Relaxed structures: Ni2AgIn2

The outermost plane of Ag on both faces of a (11-20) film of Ni2AgIn2 was replaced by Co, Pd or Au. The film has 20 atoms in its cell. They relaxed, at the in-plane lattice that an earlier step gave it.

A (11-20) film of Ni2AgIn2, about 9 Å thick, relaxed in PBEsol:
20
Lattice="5.2413 0 0 0 7.4128 0 0 0 19.42" pbc="T T F"
In 0.162 3.7 6.283
In 3.235 1.146 6.547
Ag 1.903 6.168 6.5
Ni 0.57 1.157 6.577
Ni 4.58 6.241 6.741
Ni 4.51 2.492 8.51
Ni 0.634 4.96 8.457
Ag 1.867 2.502 8.587
In 3.271 4.95 8.699
In 0.234 0.043 8.806
In 0.234 3.749 10.614
In 3.271 1.244 10.721
Ag 1.867 6.208 10.833
Ni 4.51 6.199 10.91
Ni 0.634 1.253 10.963
Ni 4.58 2.534 12.679
Ni 0.57 4.863 12.843
Ag 1.903 2.461 12.92
In 3.235 4.852 12.873
In 0.162 7.406 13.137

A (11-20) film of Ni2AgIn2, about 9 Å thick, with Co for the outermost Ag, spin-polarized, relaxed in PBEsol:
20
Lattice="5.2413 0 0 0 7.4128 0 0 0 19.8507" pbc="T T F"
In 0.282 3.701 6.491
In 3.224 1.028 6.83
Ni 0.589 1.081 6.792
Ni 4.556 6.225 6.963
Co 1.719 6.281 7
Ni 4.529 2.514 8.681
Ni 0.657 4.976 8.653
Ag 1.895 2.51 8.793
In 3.268 4.992 8.869
In 0.246 0.049 9.047
In 0.246 3.755 10.804
In 3.268 1.286 10.981
Ag 1.895 6.217 11.058
Ni 0.657 1.269 11.198
Ni 4.529 6.221 11.17
Ni 4.556 2.519 12.887
Co 1.719 2.574 12.851
In 3.224 4.734 13.021
Ni 0.589 4.788 13.059
In 0.282 7.407 13.359

A (11-20) film of Ni2AgIn2, about 9 Å thick, with Pd for the outermost Ag, relaxed in PBEsol:
20
Lattice="5.2413 0 0 0 7.4128 0 0 0 19.8507" pbc="T T F"
In 0.335 3.74 6.499
In 3.215 1.088 6.791
Ni 0.558 1.157 6.774
Pd 1.839 6.215 6.911
Ni 4.522 6.209 6.946
Ni 4.52 2.505 8.707
Ni 0.593 4.938 8.719
Ag 1.878 2.507 8.795
In 3.249 4.975 8.907
In 0.256 0.024 8.983
In 3.249 1.269 10.944
In 0.256 3.73 10.868
Ni 0.593 1.232 11.132
Ag 1.878 6.214 11.056
Ni 4.52 6.211 11.144
Pd 1.839 2.509 12.939
Ni 4.522 2.503 12.905
In 3.215 4.794 13.059
Ni 0.558 4.863 13.077
In 0.335 0.034 13.352

A (11-20) film of Ni2AgIn2, about 9 Å thick, with Au for the outermost Ag, relaxed in PBEsol:
20
Lattice="5.2413 0 0 0 7.4128 0 0 0 19.8507" pbc="T T F"
In 0.247 3.705 6.49
In 3.252 1.175 6.743
Ni 0.584 1.157 6.78
Au 1.881 6.235 6.835
Ni 4.538 6.22 6.936
Ni 4.511 2.492 8.714
Ni 0.626 4.945 8.687
Ag 1.865 2.477 8.825
In 3.272 4.918 8.909
In 0.189 0.035 9.012
In 0.189 3.742 10.839
In 3.272 1.211 10.942
Ag 1.865 6.183 11.026
Ni 4.511 6.198 11.137
Ni 0.626 1.238 11.164
Ni 4.538 2.513 12.914
Au 1.881 2.528 13.016
Ni 0.584 4.864 13.071
In 3.252 4.882 13.108
In 0.247 7.411 13.36
